Zr3Ni2PdAl3 (P-62m)

Zr3Ni2PdAl3 was derived from Zr3Co2PdAl3 (P-62m) by replacing Co by Ir, then replacing Ir by Ni.

Method
r2SCAN: meta-GGA DFT (VASP), gave the structure
PBEsol: plane-wave DFT (VASP), relaxed for itself
PET-OMat-S: machine-learned potential, relaxed for itself
TM: meta-GGA DFT (VASP), at the r2SCAN geometry

Computing times, on virtual CPUs of a shared Intel Xeon server
Method | k-points | One run
r2SCAN (VASP) | 5×5×8 | not given
PBEsol (VASP) | 5×5×8 | not given
TM (VASP) | 5×5×8 | not given
LAK (VASP) | 5×5×8 | not given
PET-OMat-S | n/a | under 1 s on 1 CPU
PBEsol+DMFT (w2dynamics) | 12×6×6 | 8.3 min on 8 CPUs
One run is the wall time to compute the 9-atom cell from scratch, at fixed geometry with those k-points, plus any analysis of its bands, orbitals and charges, which differs between methods. DMFT's k-points and times are for primitive cells, which can have fewer atoms, and one run covers its bands and all the iterations of its loop.

The properties listed below are for a state with no moment on Ni. Optical values are for the mean permittivity over polarisations, from direct transitions, broadened by 0.1 eV or more, and lack excitons, local fields and phonons. They have a k-mesh of their own (8×8×12), which can leave them a few per cent off. Free electrons have Gaussian fillings of 0.2 eV here, and an assumed damping of 0.1 eV. In tests on known metals, the reflectance of orange or red light was typically 5 points off, but up to 30 in coloured ones such as copper and gold. In tests on known crystals, the index and extinction at 193 nm were typically 0.1 off, and at times 0.6. TM is Tao and Mo's meta-GGA, which comes from an expansion of the density matrix.

Structure
data_Zr3Ni2PdAl3
_symmetry_space_group_name_H-M 'P-62m'
_symmetry_Int_Tables_number 189
_cell_length_a 6.971
_cell_length_b 6.971
_cell_length_c 3.528
_cell_angle_alpha 90
_cell_angle_beta 90
_cell_angle_gamma 120
loop_
_atom_site_label
_atom_site_fract_x
_atom_site_fract_y
_atom_site_fract_z
Al1 0 0.7388 0.5
Ni1 0.3333 0.6667 0.5
Zr1 0 0.4124 0
Pd1 0 0 0

Properties
Formation energy (eV/atom): r2SCAN gives −0.714, PBEsol gives −0.693, PET-OMat-S gives −0.678
Volume per atom (Å³): r2SCAN gives 16.50, PBEsol gives 16.23, PET-OMat-S gives 16.72
Reflectance at 589 nm (%): r2SCAN gives 59.1, PBEsol gives 59.7, TM gives 59.8
Refractive index at 589 nm: r2SCAN gives 3.76, PBEsol gives 3.62, TM gives 3.59
Extinction coefficient at 193 nm: r2SCAN gives 1.83, PBEsol gives 1.84, TM gives 1.85
Bulk modulus (GPa): PET-OMat-S gives 128

It has no band gap in r2SCAN, and the states at the Fermi level are mainly Zr d and Ni d. Dynamical mean-field theory (PBEsol+DMFT in w2dynamics; U = 8.5 eV and J = 0.93 eV on Ni d; U = 5.1 eV and J = 0.7 eV on Pd d) describes the paramagnet at 600 K. Such results depend on U and J. The paramagnet is a Fermi liquid. It has a mass enhancement of 1.1 and no large unscreened d moment.

Stability
At 0 K, PET-OMat-S finds it unstable, with imaginary vibration in a supercell of 72 atoms (down to 65i cm⁻¹).